Relaxed structures: Mg2Ni2Si3

In Mg2Ni2Si3, every Ni atom was replaced by Co, Cu or Pt. Each began in the structure of Mg2Ni2Si3, and the atoms and the lattice relaxed within its symmetry.

Mg2Co2Si3 (C2/m), relaxed in PBEsol (VASP):
{"group": "C2/m", "cell": {"a": 9.147, "b": 3.667, "c": 6.381, "beta": 116.44}, "sites": [["Co", "4i", 0.1252, 0.5, 0.2115], ["Mg", "4i", 0.1527, 0.5, 0.7911], ["Si", "2a", 0, 0, 0], ["Si", "4i", 0.1361, 0, 0.4512]]}

Mg2Cu2Si3 (C2/m), relaxed in PBEsol (VASP):
{"group": "C2/m", "cell": {"a": 9.505, "b": 3.884, "c": 6.416, "beta": 117.38}, "sites": [["Cu", "4i", 0.1356, 0.5, 0.2247], ["Mg", "4i", 0.1537, 0.5, 0.7926], ["Si", "2a", 0, 0, 0], ["Si", "4i", 0.1075, 0, 0.4482]]}

Mg2Pt2Si3 (C2/m), relaxed in PBEsol (VASP):
{"group": "C2/m", "cell": {"a": 9.35, "b": 3.997, "c": 6.507, "beta": 114.4}, "sites": [["Mg", "4i", 0.1636, 0.5, 0.8053], ["Pt", "4i", 0.135, 0.5, 0.2303], ["Si", "2a", 0, 0, 0], ["Si", "4i", 0.111, 0, 0.4496]]}

Mg2Pt2Si3 (C2/m), held on the lattice of Mg2Ni2Si3, relaxed in r2SCAN (VASP):
{"group": "C2/m", "cell": {"a": 9.183, "b": 3.77, "c": 6.291, "beta": 116.84}, "sites": [["Mg", "4i", 0.1565, 0.5, 0.7997], ["Pt", "4i", 0.1419, 0.5, 0.225], ["Si", "2a", 0, 0, 0], ["Si", "4i", 0.1037, 0, 0.4454]]}

Mg2Pt2Si3 (C2/m), held on the lattice of Mg2Ni2Si3, relaxed in PBEsol (VASP):
{"group": "C2/m", "cell": {"a": 9.178, "b": 3.766, "c": 6.303, "beta": 116.82}, "sites": [["Mg", "4i", 0.1567, 0.5, 0.7995], ["Pt", "4i", 0.1414, 0.5, 0.2249], ["Si", "2a", 0, 0, 0], ["Si", "4i", 0.1043, 0, 0.4454]]}
